Trigonal LaFe2Al from first principles

This crystal was derived from LaNi2Ga (R-3m) by replacing Ni by Pd, then replacing Ga by Al, then replacing Pd by Fe.

How was it computed?
r2SCAN: meta-GGA DFT (our DFT code), gave the structure
HSE06: hybrid DFT (our DFT code), relaxed for itself
PBEsol: plane-wave DFT (our DFT code), relaxed for itself
AM05+SOC: plane-wave DFT (VASP), at the r2SCAN geometry

Computing times, on virtual CPUs of a shared AMD EPYC server
Method | k-points | One run
r2SCAN (our DFT code) | 10×10×10 | 69 s on 1 CPU
PBEsol (our DFT code) | 10×10×10 | 40 s on 1 CPU
AM05+SOC (VASP) | 10×10×10 | not given
mBEEF (VASP) | 10×10×10 | not given
rSCAN (VASP) | 10×10×10 | not given
HSE12s (our DFT code) | 8×8×8 | 53 s on 8 CPUs
HSE06 (our DFT code) | 8×8×8 | 46 s on 8 CPUs
PBEsol+DMFT (w2dynamics) | 12×12×12 | not given
One run is the wall time to compute the 4-atom cell from scratch, at fixed geometry with those k-points, plus any analysis of its bands, orbitals and charges, which differs between methods. DMFT's k-points and times are for primitive cells, which can have fewer atoms, and one run covers its bands and all the iterations of its loop.

r2SCAN tends to overstate a metal's moments. The Fermi velocity is from interpolated bands, which at times puts it 10 to 20% too low. HSE06 tends to make a metal's bands too wide and its moments too large, so a GGA is often nearer to measurement. The density of states is a broadened average over interpolated bands, and can be 20% or more from the value at the Fermi level itself. The spins were started parallel, and another order may lie lower. A review of the runs doubts the density of states, mean Fermi velocity and spin moment per atom from HSE12s (our DFT code), as the run may have ended in a false, metastable or unconverged electronic or spin state.

Where are the atoms?
The crystal is trigonal, R-3m (No. 166, hexagonal axes), with a = 4.295 Å, c = 14.907 Å. Its sites are Fe 6c (0, 0, 0.1867); Al 3b (0, 0, 1/2); La 3a (0, 0, 0).

What does the calculation predict?
Property | Method and value
Formation energy (eV/atom) | r2SCAN gives −0.041, PBEsol gives −0.118
Spin moment per atom (μB) | r2SCAN gives 0.97, HSE06 gives 1.22, PBEsol gives 0.76, AM05+SOC gives 0.82
Volume per atom (Å³) | r2SCAN gives 19.85, PBEsol gives 18.62
Bulk modulus (GPa) | PBEsol gives 88
Density of states at E_F (states/eV per atom) | r2SCAN gives 0.65, HSE06 gives 0.59, PBEsol gives 0.86, AM05+SOC gives 0.83
Shear modulus (GPa) | PBEsol gives 37
Debye temperature from elasticity (K) | PBEsol gives 307
Highest phonon at Γ (cm⁻¹) | r2SCAN gives 370, PBEsol gives 388
Mean Fermi velocity (10⁵ m/s) | r2SCAN gives 3.4, PBEsol gives 2.6

It has no band gap in r2SCAN, and the states at the Fermi level are mainly Fe d and La d. It has none in HSE06 either. Dynamical mean-field theory (PBEsol+DMFT in w2dynamics; U = 6.6 eV and J = 0.82 eV on Fe d; no 4f states) describes the paramagnet at 600 K. Such results depend on U and J. The paramagnet is a metal whose quasiparticles are damped, so its mass enhancement is rough. It has a mass enhancement of 3.4 and unscreened d moments of up to 1.4 μB.

What is known of its stability?
At 0 K, r2SCAN finds no imaginary vibration at the zone centre.